Relaxed structures: HfZr3N4

A uniaxial stress strained HfZr3N4 along [0001]. Positive strain is tensile. Indices refer to the conventional cell of the ordered crystal (R-3m). On the cubic axes of the simpler crystal in which Zr and Hf aren't told apart, [0001] is of the type <111>. The atoms and the rest of the lattice relaxed, so that the only stress is the imposed one.

HfZr3N4 (R-3m), -0.75% uniaxial strain along [0001], relaxed in PBEsol (VASP):
{"group": "R-3m", "cell": {"a": 3.213, "c": 31.283}, "sites": [["Hf", "3b", 0, 0, 0.5], ["N", "6c", 0, 0, 0.1268], ["N", "6c", 0, 0, 0.3751], ["Zr", "3a", 0, 0, 0], ["Zr", "6c", 0, 0, 0.2498]]}

HfZr3N4 (R-3m), -1.5% uniaxial strain along [0001], relaxed in PBEsol (VASP):
{"group": "R-3m", "cell": {"a": 3.22, "c": 31.047}, "sites": [["Hf", "3b", 0, 0, 0.5], ["N", "6c", 0, 0, 0.1267], ["N", "6c", 0, 0, 0.3751], ["Zr", "3a", 0, 0, 0], ["Zr", "6c", 0, 0, 0.2498]]}

HfZr3N4 (R-3m), -2.25% uniaxial strain along [0001], relaxed in PBEsol (VASP):
{"group": "R-3m", "cell": {"a": 3.228, "c": 30.811}, "sites": [["Hf", "3b", 0, 0, 0.5], ["N", "6c", 0, 0, 0.1267], ["N", "6c", 0, 0, 0.3751], ["Zr", "3a", 0, 0, 0], ["Zr", "6c", 0, 0, 0.2498]]}

HfZr3N4 (R-3m), -2.25% uniaxial strain along [0001], other dimensions held, relaxed in PBEsol (VASP):
{"group": "R-3m", "cell": {"a": 3.206, "c": 30.811}, "sites": [["Hf", "3b", 0, 0, 0.5], ["N", "6c", 0, 0, 0.1267], ["N", "6c", 0, 0, 0.3751], ["Zr", "3a", 0, 0, 0], ["Zr", "6c", 0, 0, 0.2498]]}
